Relaxed structures: CuHfTiSb3

One point defect at a time was put into CuHfTiSb3: Hf-on-Ti antisite; Cu interstitial; H interstitial. The perfect cell has 24 atoms. Its lattice was held, and the atoms relaxed.

A neutral Hf-on-Ti antisite in CuHfTiSb3 (Pmm2), 24-atom cell, relaxed in PBEsol (VASP):
{"group": "Fmm2", "cell": {"a": 7.694, "b": 15.042, "c": 16.666}, "sites": [["Cu", "8b", 0.25, 0.25, 0.2565], ["Cu", "8d", 0.2483, 0, 0.2552], ["Hf", "4a", 0, 0, 0.8815], ["Hf", "16e", 0.2499, 0.1251, 0.6195], ["Sb", "4a", 0, 0, 0.0598], ["Sb", "4a", 0, 0, 0.5558], ["Sb", "8c", 0, 0.1259, 0.2531], ["Sb", "8c", 0, 0.1269, 0.7505], ["Sb", "8c", 0, 0.2498, 0.0563], ["Sb", "16e", 0.2447, 0.1275, 0.4345], ["Ti", "4a", 0, 0, 0.381], ["Ti", "8c", 0, 0.2485, 0.8812]]}

A neutral Cu interstitial in CuHfTiSb3 (Pmm2), 24-atom cell, relaxed in PBEsol (VASP):
{"group": "Fmm2", "cell": {"a": 7.694, "b": 15.042, "c": 16.666}, "sites": [["Cu", "4a", 0, 0, 0.1886], ["Cu", "8b", 0.25, 0.25, 0.2513], ["Cu", "8d", 0.236, 0, 0.7621], ["Hf", "16e", 0.2492, 0.1232, 0.1198], ["Sb", "4a", 0, 0, 0.043], ["Sb", "4a", 0, 0, 0.5537], ["Sb", "8c", 0, 0.1265, 0.7532], ["Sb", "8c", 0, 0.1417, 0.2568], ["Sb", "8c", 0, 0.2495, 0.0578], ["Sb", "16e", 0.2468, 0.1253, 0.4333], ["Ti", "4a", 0, 0, 0.3778], ["Ti", "4a", 0, 0, 0.8782], ["Ti", "8c", 0, 0.2473, 0.8851]]}

A neutral H interstitial in CuHfTiSb3 (Pmm2), 24-atom cell, relaxed in PBEsol (VASP):
{"group": "Fmm2", "cell": {"a": 7.694, "b": 15.042, "c": 16.666}, "sites": [["Cu", "4a", 0, 0, 0.0128], ["Cu", "4a", 0, 0, 0.5156], ["Cu", "8c", 0, 0.2495, 0.5095], ["H", "4a", 0, 0, 0.418], ["Hf", "8c", 0, 0.1219, 0.3716], ["Hf", "8c", 0, 0.1243, 0.874], ["Sb", "8b", 0.25, 0.25, 0.3098], ["Sb", "8c", 0, 0.1246, 0.1858], ["Sb", "8c", 0, 0.1264, 0.6869], ["Sb", "8d", 0.2448, 0, 0.8048], ["Sb", "16e", 0.2496, 0.1259, 0.5065], ["Ti", "8b", 0.25, 0.25, 0.1349], ["Ti", "8d", 0.2452, 0, 0.6336]]}
